Cubic Ge5As3 from first principles

This crystal was derived from Sb (R-3m) by replacing 37.5% of the Sb by As in an ordered pattern, then replacing Sb by Ge.

Method
Structure relaxed by PBE in the program VASP. Relaxed separately: the machine-learned potential PET-OMAD-S.

Computing times, on virtual CPUs of a shared server
Method | k-points | One run
PBE (VASP) | 7×7×7 | 2.2 min on 1 CPU
r2SCAN+rVV10 (VASP) | 7×7×7 | 4.8 min on 1 CPU
PET-OMAD-S | n/a | under 1 s on 1 CPU
One run is the wall time to compute the 8-atom cell from scratch, at fixed geometry with those k-points, plus any analysis of its bands, orbitals and charges, which differs between methods.

The density of states is a broadened average over interpolated bands, and can be 20% or more from the value at the Fermi level itself.

Structure
The crystal is cubic (Pm-3m). Its primitive cell in fractional coordinates:
a, b, c = 5.438, 5.438, 5.438 Å; α, β, γ = 90°, 90°, 90°
Ge 0.75 0.25 0.75
Ge 0.75 0.75 0.25
Ge 0.25 0.25 0.25
Ge 0.25 0.75 0.75
Ge 0.25 0.75 0.25
As 0.25 0.25 0.75
As 0.75 0.75 0.75
As 0.75 0.25 0.25

Stability
At 0 K, PET-OMAD-S finds no imaginary vibration in a supercell of 64 atoms. In PBE it is unstable against its elements.

Properties
Property | Method and value
Formation energy (eV/atom) | PBE gives 0.150, PET-OMAD-S gives 0.092
Volume per atom (Å³) | PBE gives 20.10, PET-OMAD-S gives 19.06
Bulk modulus (GPa) | PET-OMAD-S gives 78
Density of states at E_F (states/eV per atom) | PBE gives 0.52

It has no band gap in PBE, and the states at the Fermi level are mainly As p and Ge p.